Relaxed structures: Hf2TaC2N

In Hf2TaC2N, every Ta atom was replaced by Ti or Zr. Each began in the structure of Hf2TaC2N, and the atoms and the lattice relaxed within its symmetry.

Hf2TaC2N (P-3m1), relaxed in PBE (CP2K):
{"group": "P-3m1", "cell": {"a": 3.213, "c": 7.819}, "sites": [["C", "2d", "1/3", "2/3", 0.1639], ["Hf", "2d", "1/3", "2/3", 0.6766], ["N", "1b", 0, 0, 0.5], ["Ta", "1a", 0, 0, 0]]}

Hf2ZrC2N (P-3m1), relaxed in PBE (CP2K):
{"group": "P-3m1", "cell": {"a": 3.265, "c": 8.014}, "sites": [["C", "2d", "1/3", "2/3", 0.1763], ["Hf", "2d", "1/3", "2/3", 0.6709], ["N", "1b", 0, 0, 0.5], ["Zr", "1a", 0, 0, 0]]}

Hf2ZrC2N (P-3m1), held on the lattice of Hf2TaC2N, relaxed in PBEsol (VASP):
{"group": "P-3m1", "cell": {"a": 3.198, "c": 7.787}, "sites": [["C", "2d", "1/3", "2/3", 0.1748], ["Hf", "2d", "1/3", "2/3", 0.6681], ["N", "1b", 0, 0, 0.5], ["Zr", "1a", 0, 0, 0]]}
